Relaxed structures: Ti2CN

Films of Ti2CN with (10-10) faces were cut to different thicknesses. Each has the bulk's composition, and bare surfaces. Indices refer to the conventional cell of the ordered crystal (R-3m). On the cubic axes of the simpler crystal in which C and N aren't told apart, (10-10) is of the type {211}. The in-plane lattice was held at the bulk's, and all atoms relaxed.

The (10-10) surface of Ti2CN (R-3m), 3.5 Å film, relaxed in PBE (Quantum ESPRESSO):
16
Lattice="3.0306 0 0 0 14.8828 0 0 0 15.6247" pbc="T T F"
N 0 5.601 6.714
Ti 1.515 6.836 6.79
C 0 12.802 6.75
Ti 1.515 14.157 6.811
N 1.515 8.988 7.007
C 1.515 1.499 7.054
Ti 1.515 3.64 7.301
Ti 1.515 11.079 7.347
Ti 0 1.321 8.324
Ti 0 8.765 8.277
C 0 3.462 8.571
N 0 10.855 8.617
Ti 0 5.687 8.814
Ti 0 13.008 8.835
C 1.515 7.042 8.875
N 1.515 14.243 8.91

The (10-10) surface of Ti2CN (R-3m), 4.4 Å film, relaxed in PBE (Quantum ESPRESSO):
20
Lattice="3.0306 0 0 0 14.8828 0 0 0 16.4996" pbc="T T F"
N 1.515 9.655 6.277
Ti 1.515 13.846 6.579
Ti 0 8.733 6.949
C 1.515 2.712 7.006
Ti 1.515 5.884 7.021
C 0 12.604 6.999
Ti 0 1.522 7.464
Ti 1.515 11.158 7.697
N 0 5.003 7.887
N 1.515 0 8.25
C 1.515 7.441 8.25
N 0 9.88 8.612
Ti 1.515 3.724 8.803
Ti 0 13.361 9.035
C 0 2.279 9.501
Ti 1.515 8.999 9.478
C 1.515 12.17 9.494
Ti 0 6.15 9.55
Ti 1.515 1.037 9.92
N 1.515 5.227 10.223

The (10-10) surface of Ti2CN (R-3m), 5.2 Å film, relaxed in PBE (Quantum ESPRESSO):
24
Lattice="3.0306 0 0 0 14.8828 0 0 0 17.3744" pbc="T T F"
N 1.515 9.84 6.603
C 1.515 2.313 6.696
Ti 1.515 6.102 6.741
Ti 1.515 13.753 6.8
Ti 0 8.832 7.242
C 0 12.571 7.319
N 0 5.029 7.357
Ti 0 1.301 7.483
Ti 1.515 11.15 8.018
Ti 1.515 3.645 8.128
C 1.515 7.422 8.176
N 1.515 14.853 8.42
N 0 9.952 8.955
C 0 2.5 9.199
Ti 0 6.276 9.246
Ti 0 13.655 9.357
Ti 1.515 8.621 9.892
N 1.515 4.893 10.018
Ti 1.515 1.09 10.133
C 1.515 12.233 10.055
Ti 0 3.819 10.633
Ti 0 11.051 10.575
C 0 7.609 10.679
N 0 0.082 10.771
